Relaxed structures: ZrSn3Se8

Sheets with different numbers of layers were taken from layered ZrSn3Se8, stacked as in the bulk. Each sheet stands free in vacuum, and its atoms and in-plane lattice relaxed.

A sheet of ZrSn3Se8 (P2/m), 1 layer, relaxed in HSE06+D3 (VASP):
12
Lattice="3.7965 0 0 0 13.2435 0 0 0 16.2716" pbc="T T F"
Se 0 4.407 6.53
Se 1.898 1.067 6.55
Se 1.898 7.711 6.578
Se 0 11.002 6.614
Sn 0 0 8.136
Sn 1.898 3.308 8.076
Zr 0 6.622 8.136
Sn 1.898 9.935 8.196
Se 0 2.241 9.658
Se 1.898 5.532 9.694
Se 0 8.837 9.742
Se 1.898 12.176 9.721

A sheet of ZrSn3Se8 (P2/m), 1 layer, relaxed in rVV10 (our DFT code):
12
Lattice="3.8574 0 0 0 13.5688 0 0 0 16.2716" pbc="T T F"
Se 1.929 1.093 6.494
Se 0 4.556 6.494
Se 1.929 7.874 6.543
Se 0 11.284 6.552
Sn 0 0 8.136
Sn 1.929 3.386 8.078
Zr 0 6.784 8.136
Sn 1.929 10.182 8.193
Se 0 2.285 9.72
Se 1.929 5.695 9.728
Se 0 9.013 9.778
Se 1.929 12.476 9.778

A sheet of ZrSn3Se8 (P2/m), 1 layer, relaxed in r2SCAN+D3(BJ) (our DFT code):
12
Lattice="3.8088 0 0 0 13.2732 0 0 0 16.2716" pbc="T T F"
Se 1.904 1.071 6.541
Se 0 4.419 6.526
Se 1.904 7.729 6.575
Se 0 11.03 6.6
Sn 0 0 8.136
Sn 1.904 3.316 8.08
Zr 0 6.637 8.136
Sn 1.904 9.957 8.192
Se 0 2.243 9.672
Se 1.904 5.544 9.697
Se 0 8.855 9.746
Se 1.904 12.202 9.731

A sheet of ZrSn3Se8 (P2/m), 2 layers, relaxed in HSE06+D3 (VASP):
24
Lattice="3.7962 0 0 0 13.2446 0 0 0 22.3245" pbc="T T F"
Se 1.898 1.095 6.394
Se 0 4.431 6.372
Se 1.898 7.737 6.406
Se 0 11.036 6.447
Sn 1.898 3.336 7.922
Sn 0 0.029 7.978
Zr 0 6.65 7.967
Sn 1.898 9.961 8.021
Se 0 2.272 9.502
Se 1.898 5.568 9.529
Se 0 8.865 9.566
Se 1.898 12.202 9.557
Se 1.898 1.258 12.795
Se 0 4.553 12.823
Se 1.898 7.868 12.768
Se 0 11.206 12.759
Sn 0 6.796 14.347
Sn 1.898 10.109 14.303
Zr 0 0.175 14.357
Sn 1.898 3.49 14.403
Se 1.898 5.731 15.931
Se 0 9.034 15.877
Se 1.898 12.333 15.919
Se 0 2.394 15.953

A sheet of ZrSn3Se8 (P2/m), 2 layers, relaxed in rVV10 (our DFT code):
24
Lattice="3.8779 0 0 0 13.5956 0 0 0 22.3245" pbc="T T F"
Se 0 4.541 6.448
Se 1.939 7.943 6.446
Se 1.939 1.122 6.511
Se 0 11.356 6.551
Zr 0 6.823 7.97
Sn 1.939 3.441 8.088
Sn 0 0.047 8.151
Sn 1.939 10.247 8.179
Se 1.939 5.785 9.629
Se 0 2.346 9.73
Se 0 9.024 9.701
Se 1.939 12.528 9.789
Se 1.939 8.074 12.536
Se 0 4.66 12.594
Se 0 11.578 12.624
Se 1.939 1.222 12.695
Sn 1.939 10.355 14.146
Sn 1.939 3.565 14.237
Sn 0 6.959 14.174
Zr 0 0.183 14.354
Se 1.939 5.884 15.813
Se 0 9.246 15.774
Se 0 2.465 15.877
Se 1.939 12.659 15.878

A sheet of ZrSn3Se8 (P2/m), 2 layers, relaxed in r2SCAN+D3(BJ) (our DFT code):
24
Lattice="3.8096 0 0 0 13.2777 0 0 0 22.3245" pbc="T T F"
Se 0 4.46 6.43
Se 1.905 1.113 6.452
Se 1.905 7.773 6.464
Se 0 11.088 6.498
Sn 0 0.047 8.048
Sn 1.905 3.36 7.987
Zr 0 6.684 8.03
Sn 1.905 10.001 8.076
Se 0 2.295 9.581
Se 1.905 5.6 9.595
Se 0 8.901 9.631
Se 1.905 12.245 9.635
Se 1.905 1.243 12.729
Se 0 4.547 12.743
Se 1.905 7.875 12.689
Se 0 11.22 12.694
Sn 1.905 10.119 14.248
Zr 0 0.159 14.295
Sn 1.905 3.482 14.338
Sn 0 6.795 14.277
Se 0 9.032 15.826
Se 0 2.383 15.895
Se 1.905 5.73 15.873
Se 1.905 12.347 15.861
